Relaxed structures: Ti4Co5Ni

In Ti4Co5Ni, every Co atom was replaced by Cu or Ir. Each began in the structure of Ti4Co5Ni, and the atoms and the lattice relaxed within its symmetry.

Ti4Cu5Ni (P4/mmm), held on the lattice of Ti4Co5Ni, spin-polarized, relaxed in PBE (VASP):
{"group": "P4/mmm", "cell": {"a": 3.003, "c": 14.111}, "sites": [["Cu", "1b", 0, 0, 0.5], ["Cu", "2g", 0, 0, 0.0862], ["Cu", "2g", 0, 0, 0.2899], ["Ni", "1c", 0.5, 0.5, 0], ["Ti", "2h", 0.5, 0.5, 0.1866], ["Ti", "2h", 0.5, 0.5, 0.3951]]}
